Computed properties of BaHg2SnSe4 (I222)

BaHg2SnSe4 was derived from BaAg2SnSe4 (I222) by replacing Ag by Hg.

Method
The geometry is from PBE (VASP, 520 eV cutoff) under symmetry constraints. Single-point runs followed with the hybrid HSE06@PBE (GPAW). Values from the machine-learned potential PET-OMat-S follow a separate relaxation.

Computing times, on virtual CPUs of a shared server
Method | k-points | One run
PBE (VASP) | 5×5×5 | not given
r2SCAN (GPAW) | 5×5×5 | 4.3 min on 4 CPUs
HSE06@PBE (GPAW) | 3×3×3 | 1.7 min on 4 CPUs
PET-OMat-S | n/a | under 1 s on 1 CPU
One run is the wall time to compute the 8-atom cell from scratch, at fixed geometry with those k-points, plus any analysis of its bands, orbitals and charges, which differs between methods.

The cell's proportions changed by 29% as it relaxed. The HSE06@PBE k-mesh misses a band edge, which was reached by a step of 0.21 eV along the PBE bands. Spin-orbit coupling is left out of the properties listed below, though the crystal holds Hg.

Structure
The crystal is orthorhombic (I222). Its primitive cell in JSON:
{"lattice_angstrom": [[-4.1953, 3.4971, 4.208], [4.1953, -3.4971, 4.208], [4.1953, 3.4971, -4.208]], "species": ["Se", "Se", "Se", "Se", "Hg", "Hg", "Sn", "Ba"], "fractional": [[0.538, 0.4934, 0.3897], [0.462, 0.8517, 0.9555], [0.1037, 0.1483, 0.6103], [0.8963, 0.5065, 0.0445], [0.3342, 0.8342, 0.5], [0.6659, 0.1658, 0.5], [0.5, 0.5, 0.0], [0.0, 0.0, 0.0]]}

Sn has 4 Se at 2.58 Å.

Properties
Property | Method and value
Band gap (eV) | PBE gives 0.08, HSE06@PBE gives 0.50
Formation energy (eV/atom) | PBE gives −0.690, PET-OMat-S gives −0.693
Volume per atom (Å³) | PBE gives 30.87, PET-OMat-S gives 30.88
Bulk modulus (GPa) | PET-OMat-S gives 30

The PBE gap is so narrow that the bands may be crossed or inverted.

Stability
At 0 K, PET-OMat-S finds no imaginary vibration in a supercell of 64 atoms.